Relaxed structures: BaFe2S4

One point defect at a time was put into BaFe2S4: Ba vacancy; Ba interstitial. The perfect cell has 28 atoms. Its lattice was held, and the atoms relaxed.

BaFe2S4 (I4/m), spin-polarized, relaxed in PBE (VASP):
{"group": "I4/m", "cell": {"a": 7.725, "c": 5.185}, "sites": [["Ba", "2a", 0, 0, 0], ["Fe", "4d", 0, 0.5, 0.25], ["S", "8h", 0.1171, 0.3037, 0.5]]}

A neutral Ba vacancy in BaFe2S4 (I4/m), 28-atom cell, spin-polarized, relaxed in PBE (VASP):
{"group": "I-4", "cell": {"a": 10.925, "c": 10.37}, "sites": [["Ba", "2b", 0, 0, 0.5], ["Ba", "2c", 0, 0.5, 0.25], ["Ba", "2d", 0, 0.5, 0.75], ["Fe", "8g", 0.2479, 0.7519, 0.1248], ["Fe", "8g", 0.2479, 0.7519, 0.8752], ["S", "8g", 0.0953, 0.7124, 0], ["S", "8g", 0.0957, 0.7083, 0.5], ["S", "8g", 0.0959, 0.2115, 0.7464], ["S", "8g", 0.0959, 0.2115, 0.2536]]}

A neutral Ba interstitial in BaFe2S4 (I4/m), 28-atom cell, spin-polarized, relaxed in PBE (VASP):
29
Lattice="0 -5.1851 7.7249 7.7249 -5.1851 0 7.7249 5.1851 0" pbc="T T T"
Fe 11.616 -1.43 0.016
S 5.29 -0.287 1.074
S 10.22 2.616 1.069
S 10.536 -2.882 1.234
S 12.692 0.018 1.242
S 8.91 -0.287 2.385
S 6.606 2.616 2.383
S 9.08 -5.167 2.708
S 6.441 -2.883 2.698
Fe 7.754 1.162 3.564
Fe 7.854 -6.615 3.784
Ba 3.894 -1.445 3.782
Fe 7.659 -1.43 3.779
Ba 11.619 -1.443 3.782
Fe 7.758 -4.023 3.999
S 1.346 -2.883 4.865
S 6.432 0.018 4.855
S 6.602 -5.472 5.178
S 8.907 -2.569 5.18
S 2.82 -5.167 6.321
S 12.702 -2.882 6.33
S 10.223 -5.472 6.489
S 5.292 -2.569 6.494
Fe 3.896 -6.615 7.547
Ba 7.756 -7.391 7.644
Fe 4.112 -4.022 7.643
Ba 7.756 -4.019 7.644
Fe 11.401 -4.022 7.646
Ba 7.756 -0.637 7.644
